Relaxed structures: TiSiC2

In TiSiC2, every Ti atom was replaced by Zr, Nb, Mo or Hf. Each began in the structure of TiSiC2, and the atoms and the lattice relaxed within its symmetry.

MoSiC2 (P3m1), relaxed in PBEsol (VASP):
{"group": "P3m1", "cell": {"a": 3.097, "c": 16.53}, "sites": [["C", "1a", 0, 0, 0.1399], ["C", "1a", 0, 0, 0.6283], ["C", "1b", "1/3", "2/3", 0.2922], ["C", "1b", "1/3", "2/3", 0.9562], ["C", "1c", "2/3", "1/3", 0.4437], ["C", "1c", "2/3", "1/3", 0.7796], ["Mo", "1a", 0, 0, 0.0122], ["Mo", "1a", 0, 0, 0.5002], ["Mo", "1b", "1/3", "2/3", 0.8358], ["Si", "1b", "1/3", "2/3", 0.1753], ["Si", "1c", "2/3", "1/3", 0.3281], ["Si", "1c", "2/3", "1/3", 0.6624]]}

HfSiC2 (P3m1), relaxed in PBEsol (VASP):
{"group": "P3m1", "cell": {"a": 3.283, "c": 16.627}, "sites": [["C", "1a", 0, 0, 0.1454], ["C", "1a", 0, 0, 0.6277], ["C", "1b", "1/3", "2/3", 0.2936], ["C", "1b", "1/3", "2/3", 0.9609], ["C", "1c", "2/3", "1/3", 0.4422], ["C", "1c", "2/3", "1/3", 0.7758], ["Hf", "1a", 0, 0, 0.0127], ["Hf", "1a", 0, 0, 0.4953], ["Hf", "1b", "1/3", "2/3", 0.8307], ["Si", "1b", "1/3", "2/3", 0.1787], ["Si", "1c", "2/3", "1/3", 0.3291], ["Si", "1c", "2/3", "1/3", 0.6619]]}

ZrSiC2 (P3m1), held on the lattice of TiSiC2, relaxed in PBEsol (VASP):
{"group": "P3m1", "cell": {"a": 3.172, "c": 15.95}, "sites": [["C", "1a", 0, 0, 0.1493], ["C", "1a", 0, 0, 0.629], ["C", "1b", "1/3", "2/3", 0.2938], ["C", "1b", "1/3", "2/3", 0.9616], ["C", "1c", "2/3", "1/3", 0.4398], ["C", "1c", "2/3", "1/3", 0.7731], ["Si", "1b", "1/3", "2/3", 0.1786], ["Si", "1c", "2/3", "1/3", 0.3267], ["Si", "1c", "2/3", "1/3", 0.6593], ["Zr", "1a", 0, 0, 0.0157], ["Zr", "1a", 0, 0, 0.4958], ["Zr", "1b", "1/3", "2/3", 0.8312]]}
